Computed properties of Ca6CoNiTi2O12 (R32)

Ca6CoNiTi2O12 was derived from Ca3NiTiO6 (R-3c) by replacing 50% of the Ni by Co in an ordered pattern.

We optimised the atoms and lattice with plane-wave PBEsol in VASP, keeping the symmetry. For comparison we relaxed it with the machine-learned potential CHGNet 0.3.0.

Computing times, on virtual CPUs of a shared server
Method | k-points | One run
PBEsol (VASP) | 3×3×3 | 6.3 min on 2 CPUs
CHGNet 0.3.0 | n/a | under 1 s on 1 CPU
One run is the wall time to compute the 22-atom cell from scratch, at fixed geometry with those k-points, plus any analysis of its bands, orbitals and charges, which differs between methods.

PBEsol often misses the gap of magnetic compounds like this one. Bulk Ca6CoNiTi2O12 was computed with parallel spins. At its relaxed geometry under PBEsol, one antiparallel start ends within 15 meV per magnetic atom, so the true order is left open.

data_Ca6CoNiTi2O12
_symmetry_space_group_name_H-M 'R32'
_symmetry_Int_Tables_number 155
_cell_length_a 9.212
_cell_length_b 9.212
_cell_length_c 10.488
_cell_angle_alpha 90
_cell_angle_beta 90
_cell_angle_gamma 120
loop_
_atom_site_label
_atom_site_fract_x
_atom_site_fract_y
_atom_site_fract_z
O1 0.1534 0.1825 0.1395
O2 0.1812 0.0258 0.3617
Ca1 0 0.6414 0
Ca2 0 0.3596 0.5
Ti1 0 0 0.2509
Co1 0 0 0.5
Ni1 0 0 0

Ca has 8 O at 2.29 to 2.70 Å.

Method | Formation energy (eV/atom) | Spin moment per atom (μB) | Volume per atom (Å³) | Bulk modulus (GPa)
PBEsol | −2.684 | 0.23 | 11.68 | n/a
CHGNet 0.3.0 | n/a | n/a | 12.27 | 104

It has no band gap in PBEsol.

At 0 K, CHGNet 0.3.0 finds no imaginary vibration at the zone centre.